Relaxed structures: TiPdNiGa

In TiPdNiGa, every Ti atom was replaced by Sc or Hf. Each began in the structure of TiPdNiGa, and the atoms and the lattice relaxed within its symmetry.

TiPdNiGa (F-43m), relaxed in MS-B86bl (VASP):
{"group": "F-43m", "cell": {"a": 6.044}, "sites": [["Ga", "4b", 0, 0, 0.5], ["Ni", "4c", 0.25, 0.25, 0.25], ["Pd", "4d", 0.25, 0.25, 0.75], ["Ti", "4a", 0, 0, 0]]}

ScPdNiGa (F-43m), relaxed in PBEsol (VASP):
{"group": "F-43m", "cell": {"a": 6.146}, "sites": [["Ga", "4b", 0, 0, 0.5], ["Ni", "4c", 0.25, 0.25, 0.25], ["Pd", "4d", 0.25, 0.25, 0.75], ["Sc", "4a", 0, 0, 0]]}

ScPdNiGa (F-43m), relaxed in MS-B86bl (VASP):
{"group": "F-43m", "cell": {"a": 6.197}, "sites": [["Ga", "4b", 0, 0, 0.5], ["Ni", "4c", 0.25, 0.25, 0.25], ["Pd", "4d", 0.25, 0.25, 0.75], ["Sc", "4a", 0, 0, 0]]}

ScPdNiGa (F-43m), relaxed in LDA (SIESTA):
{"group": "F-43m", "cell": {"a": 6.079}, "sites": [["Ga", "4b", 0, 0, 0.5], ["Ni", "4c", 0.25, 0.25, 0.25], ["Pd", "4d", 0.25, 0.25, 0.75], ["Sc", "4a", 0, 0, 0]]}

HfPdNiGa (F-43m), relaxed in MS-B86bl (VASP):
{"group": "F-43m", "cell": {"a": 6.207}, "sites": [["Ga", "4b", 0, 0, 0.5], ["Hf", "4a", 0, 0, 0], ["Ni", "4c", 0.25, 0.25, 0.25], ["Pd", "4d", 0.25, 0.25, 0.75]]}

HfPdNiGa (F-43m), held on the lattice of TiPdNiGa, spin-polarized, relaxed in r2SCAN (VASP):
{"group": "F-43m", "cell": {"a": 6.042}, "sites": [["Ga", "4b", 0, 0, 0.5], ["Hf", "4a", 0, 0, 0], ["Ni", "4c", 0.25, 0.25, 0.25], ["Pd", "4d", 0.25, 0.25, 0.75]]}

HfPdNiGa (F-43m), held on the lattice of TiPdNiGa, spin-polarized, relaxed in PBEsol (VASP):
{"group": "F-43m", "cell": {"a": 6.008}, "sites": [["Ga", "4b", 0, 0, 0.5], ["Hf", "4a", 0, 0, 0], ["Ni", "4c", 0.25, 0.25, 0.25], ["Pd", "4d", 0.25, 0.25, 0.75]]}

HfPdNiGa (F-43m), held on the lattice of TiPdNiGa, spin-polarized, relaxed in MS-B86bl (VASP):
{"group": "F-43m", "cell": {"a": 6.044}, "sites": [["Ga", "4b", 0, 0, 0.5], ["Hf", "4a", 0, 0, 0], ["Ni", "4c", 0.25, 0.25, 0.25], ["Pd", "4d", 0.25, 0.25, 0.75]]}

HfPdNiGa (F-43m), held on the lattice of TiPdNiGa, spin-polarized, relaxed in LDA (SIESTA):
{"group": "F-43m", "cell": {"a": 5.956}, "sites": [["Ga", "4b", 0, 0, 0.5], ["Hf", "4a", 0, 0, 0], ["Ni", "4c", 0.25, 0.25, 0.25], ["Pd", "4d", 0.25, 0.25, 0.75]]}
